Relaxed structures: Ti6CuZn

One point defect at a time was put into Ti6CuZn: Ti vacancy (next to 2 Cu, 8 Ti and 2 Zn); Cu vacancy; Ti-on-Cu antisite. The perfect cell has 32 atoms. Its lattice was held, and the atoms relaxed.

A neutral Ti vacancy (next to 2 Cu, 8 Ti and 2 Zn) in Ti6CuZn (P4/mmm), 32-atom cell, relaxed in r2SCAN:
{"group": "Imm2", "cell": {"a": 7.954, "b": 7.954, "c": 15.939}, "sites": [["Cu", "4d", 0, 0.2407, 0.2436], ["Cu", "4d", 0, 0.2477, 0.7546], ["Ti", "2a", 0, 0, 0.1246], ["Ti", "2a", 0, 0, 0.3623], ["Ti", "2a", 0, 0, 0.6472], ["Ti", "2a", 0, 0, 0.8691], ["Ti", "2b", 0, 0.5, 0.1188], ["Ti", "2b", 0, 0.5, 0.627], ["Ti", "2b", 0, 0.5, 0.8786], ["Ti", "4c", 0.2048, 0.5, 0.2576], ["Ti", "4c", 0.2371, 0.5, 0.749], ["Ti", "4c", 0.2451, 0, 0.4963], ["Ti", "4c", 0.2473, 0.5, 0.4994], ["Ti", "8e", 0.2426, 0.2524, 0.3749], ["Ti", "8e", 0.2452, 0.2452, 0.6242], ["Zn", "4d", 0, 0.2442, 0.5028], ["Zn", "4d", 0, 0.2456, 0.9981]]}

A neutral Ti vacancy (next to 2 Cu, 8 Ti and 2 Zn) in Ti6CuZn (P4/mmm), 32-atom cell, relaxed in PBEsol:
{"group": "Imm2", "cell": {"a": 7.877, "b": 7.877, "c": 15.775}, "sites": [["Cu", "4d", 0, 0.2535, 0.7544], ["Cu", "4d", 0, 0.26, 0.2442], ["Ti", "2a", 0, 0, 0.1185], ["Ti", "2a", 0, 0, 0.6272], ["Ti", "2a", 0, 0, 0.878], ["Ti", "2b", 0, 0.5, 0.1243], ["Ti", "2b", 0, 0.5, 0.3648], ["Ti", "2b", 0, 0.5, 0.6439], ["Ti", "2b", 0, 0.5, 0.8693], ["Ti", "4c", 0.2074, 0, 0.2571], ["Ti", "4c", 0.2367, 0, 0.7496], ["Ti", "4c", 0.2449, 0, 0.4988], ["Ti", "4c", 0.2455, 0.5, 0.4964], ["Ti", "8e", 0.2411, 0.2461, 0.3744], ["Ti", "8e", 0.2467, 0.2543, 0.625], ["Zn", "4d", 0, 0.2549, 0.9977], ["Zn", "4d", 0, 0.256, 0.5032]]}

A neutral Cu vacancy in Ti6CuZn (P4/mmm), 32-atom cell, relaxed in r2SCAN:
{"group": "I4/mmm", "cell": {"a": 7.954, "c": 15.939}, "sites": [["Cu", "2a", 0, 0, 0], ["Cu", "4c", 0, 0.5, 0], ["Ti", "8f", 0.25, 0.25, 0.25], ["Ti", "8h", 0.2457, 0.2457, 0], ["Ti", "16n", 0, 0.2488, 0.3767], ["Ti", "16n", 0, 0.2513, 0.1235], ["Zn", "4d", 0, 0.5, 0.25], ["Zn", "4e", 0, 0, 0.2501]]}

A neutral Cu vacancy in Ti6CuZn (P4/mmm), 32-atom cell, relaxed in PBEsol:
{"group": "I4/mmm", "cell": {"a": 7.877, "c": 15.775}, "sites": [["Cu", "2a", 0, 0, 0], ["Cu", "4c", 0, 0.5, 0], ["Ti", "8f", 0.25, 0.25, 0.25], ["Ti", "8h", 0.2487, 0.2487, 0], ["Ti", "16n", 0, 0.2486, 0.3762], ["Ti", "16n", 0, 0.2512, 0.1228], ["Zn", "4d", 0, 0.5, 0.25], ["Zn", "4e", 0, 0, 0.2493]]}

A neutral Ti-on-Cu antisite in Ti6CuZn (P4/mmm), 32-atom cell, relaxed in r2SCAN:
{"group": "I4/mmm", "cell": {"a": 7.954, "c": 15.939}, "sites": [["Cu", "2a", 0, 0, 0], ["Cu", "4c", 0, 0.5, 0], ["Ti", "2b", 0, 0, 0.5], ["Ti", "8f", 0.25, 0.25, 0.25], ["Ti", "8h", 0.2478, 0.2478, 0], ["Ti", "16n", 0, 0.246, 0.1259], ["Ti", "16n", 0, 0.2521, 0.3768], ["Zn", "4d", 0, 0.5, 0.25], ["Zn", "4e", 0, 0, 0.2519]]}

A neutral Ti-on-Cu antisite in Ti6CuZn (P4/mmm), 32-atom cell, relaxed in PBEsol:
{"group": "I4/mmm", "cell": {"a": 7.877, "c": 15.775}, "sites": [["Cu", "2a", 0, 0, 0], ["Cu", "4c", 0, 0.5, 0], ["Ti", "2b", 0, 0, 0.5], ["Ti", "8f", 0.25, 0.25, 0.25], ["Ti", "8h", 0.248, 0.248, 0], ["Ti", "16n", 0, 0.247, 0.1254], ["Ti", "16n", 0, 0.2521, 0.3765], ["Zn", "4d", 0, 0.5, 0.25], ["Zn", "4e", 0, 0, 0.2512]]}
